Relaxed structures: Ti2Cu3

Shear strain was applied to Ti2Cu3 between [001] and [100]. The strain is the decrease of the right angle between them, in hundredths of a radian. Indices refer to the conventional cell of the ordered crystal (Cmcm). Only the atoms relaxed in the strained cells.

Ti2Cu3 (Cmcm), spin-polarized, relaxed in PBEsol (GPAW):
{"group": "Cmcm", "cell": {"a": 13.731, "b": 4.497, "c": 4.326}, "sites": [["Cu", "4c", 0, 0.3172, 0.25], ["Cu", "8g", 0.2056, 0.3073, 0.25], ["Ti", "8g", 0.1042, 0.2107, 0.75]]}

Ti2Cu3 (Cmcm), +1.5% shear strain between [001] and [100], spin-polarized, relaxed in r2SCAN (VASP):
{"group": "C2/c", "cell": {"a": 13.76, "b": 4.549, "c": 4.35, "beta": 90.86}, "sites": [["Cu", "4e", 0, 0.3197, 0.25], ["Cu", "8f", 0.206, 0.3142, 0.2508], ["Ti", "8f", 0.1038, 0.2052, 0.7502]]}

Ti2Cu3 (Cmcm), +1.5% shear strain between [001] and [100], spin-polarized, relaxed in PBEsol (GPAW):
{"group": "C2/c", "cell": {"a": 13.73, "b": 4.498, "c": 4.326, "beta": 90.86}, "sites": [["Cu", "4e", 0, 0.3173, 0.25], ["Cu", "8f", 0.2056, 0.3074, 0.2505], ["Ti", "8f", 0.1042, 0.2106, 0.75]]}

Ti2Cu3 (Cmcm), +3% shear strain between [001] and [100], spin-polarized, relaxed in r2SCAN (VASP):
{"group": "C2/c", "cell": {"a": 13.762, "b": 4.549, "c": 4.351, "beta": 91.72}, "sites": [["Cu", "4e", 0, 0.3199, 0.25], ["Cu", "8f", 0.206, 0.3147, 0.2517], ["Ti", "8f", 0.1037, 0.2048, 0.7504]]}

Ti2Cu3 (Cmcm), +3% shear strain between [001] and [100], spin-polarized, relaxed in PBEsol (GPAW):
{"group": "C2/c", "cell": {"a": 13.731, "b": 4.498, "c": 4.326, "beta": 91.72}, "sites": [["Cu", "4e", 0, 0.3177, 0.25], ["Cu", "8f", 0.2056, 0.3081, 0.251], ["Ti", "8f", 0.1041, 0.2101, 0.75]]}

Ti2Cu3 (Cmcm), +4.5% shear strain between [001] and [100], spin-polarized, relaxed in r2SCAN (VASP):
{"group": "C2/c", "cell": {"a": 13.764, "b": 4.549, "c": 4.351, "beta": 92.58}, "sites": [["Cu", "4e", 0, 0.3205, 0.25], ["Cu", "8f", 0.206, 0.3157, 0.2525], ["Ti", "8f", 0.1037, 0.2042, 0.7507]]}

Ti2Cu3 (Cmcm), +4.5% shear strain between [001] and [100], spin-polarized, relaxed in PBEsol (GPAW):
{"group": "C2/c", "cell": {"a": 13.733, "b": 4.498, "c": 4.327, "beta": 92.58}, "sites": [["Cu", "4e", 0, 0.318, 0.25], ["Cu", "8f", 0.2056, 0.3089, 0.2515], ["Ti", "8f", 0.1041, 0.2097, 0.75]]}
